Relaxed structures: Li2CaSiO4

Films of Li2CaSiO4 with (100) faces were cut to different thicknesses. Each has the bulk's composition, and bare surfaces. The in-plane lattice was held at the bulk's, and all atoms relaxed.

The (100) surface of Li2CaSiO4 (I-42m), 5.0 Å film, relaxed in PBEsol:
16
Lattice="5.0242 0 0 0 6.4412 0 0 0 17.4413" pbc="T T F"
O 1.843 1.986 6.573
O 3.182 4.455 6.573
Ca 2.512 0 7.214
Si 2.512 3.221 7.383
Li 0.389 1.953 7.779
Li 4.635 4.489 7.779
O 3.701 2.604 8.397
O 1.323 3.837 8.397
O 1.189 0.616 9.045
O 3.835 5.825 9.045
Li 2.901 1.268 9.662
Li 2.123 5.173 9.662
Si 0 0 10.058
Ca 0 3.221 10.227
O 4.355 1.235 10.868
O 0.669 5.207 10.868

The (100) surface of Li2CaSiO4 (I-42m), 7.5 Å film, relaxed in PBEsol:
24
Lattice="5.0242 0 0 0 6.4412 0 0 0 19.9534" pbc="T T F"
O 1.818 1.973 6.534
O 3.206 4.468 6.534
Si 2.512 3.221 7.311
Ca 2.512 0 7.441
Li 0.281 1.928 7.554
Li 4.744 4.513 7.554
O 3.637 2.484 8.322
O 1.387 3.958 8.322
O 0.989 0.92 9.034
O 4.036 5.521 9.034
Si 0 0 9.977
Li 2.512 1.698 9.977
Ca 0 3.221 9.977
Li 2.512 4.744 9.977
O 4.036 0.92 10.919
O 0.989 5.521 10.919
O 1.387 2.484 11.632
O 3.637 3.958 11.632
Li 4.744 1.928 12.399
Li 0.281 4.513 12.399
Ca 2.512 0 12.512
Si 2.512 3.221 12.643
O 3.206 1.973 13.42
O 1.818 4.468 13.42

The (100) surface of Li2CaSiO4 (I-42m), 10.0 Å film, relaxed in PBEsol:
32
Lattice="5.0242 0 0 0 6.4412 0 0 0 22.4655" pbc="T T F"
O 1.851 1.975 6.565
O 3.174 4.466 6.565
Ca 2.512 0 7.358
Si 2.512 3.221 7.362
Li 0.343 1.985 7.68
Li 4.681 4.456 7.68
O 3.68 2.575 8.392
O 1.345 3.866 8.392
O 1.068 0.809 9.013
O 3.956 5.632 9.013
Li 2.59 1.677 9.854
Li 2.434 4.765 9.854
Si 0 0 9.958
Ca 0 3.221 10.191
O 4.156 1.021 10.922
O 0.868 5.421 10.922
O 1.644 2.2 11.544
O 3.38 4.241 11.544
Ca 2.512 0 12.274
Si 2.512 3.221 12.508
Li 0.078 1.544 12.612
Li 4.946 4.897 12.612
O 3.58 2.411 13.453
O 1.444 4.03 13.453
O 1.167 0.645 14.074
O 3.857 5.796 14.074
Li 2.855 1.236 14.786
Li 2.169 5.205 14.786
Si 0 0 15.103
Ca 0 3.221 15.107
O 4.363 1.245 15.9
O 0.662 5.196 15.9

The (100) surface of Li2CaSiO4 (I-42m), 12.6 Å film, relaxed in PBEsol:
40
Lattice="5.0242 0 0 0 6.4412 0 0 0 24.9777" pbc="T T F"
O 1.838 1.975 6.548
O 3.187 4.466 6.548
Si 2.512 3.221 7.339
Ca 2.512 0 7.385
Li 0.314 1.959 7.615
Li 4.71 4.482 7.615
O 3.663 2.531 8.357
O 1.362 3.91 8.357
O 1.027 0.858 9.012
O 3.997 5.583 9.012
Li 2.557 1.653 9.9
Li 2.467 4.788 9.9
Si 0 0 9.963
Ca 0 3.221 10.087
O 4.092 0.967 10.926
O 0.932 5.475 10.926
O 1.566 2.276 11.53
O 3.459 4.165 11.53
Ca 2.512 0 12.489
Li 0 1.588 12.489
Si 2.512 3.221 12.489
Li 0 4.853 12.489
O 3.459 2.276 13.448
O 1.566 4.165 13.448
O 0.932 0.967 14.052
O 4.092 5.475 14.052
Ca 0 3.221 14.891
Si 0 0 15.014
Li 2.467 1.653 15.078
Li 2.557 4.788 15.078
O 3.997 0.858 15.965
O 1.027 5.583 15.965
O 1.362 2.531 16.621
O 3.663 3.91 16.621
Li 4.71 1.959 17.362
Li 0.314 4.482 17.362
Ca 2.512 0 17.593
Si 2.512 3.221 17.639
O 3.187 1.975 18.43
O 1.838 4.466 18.43
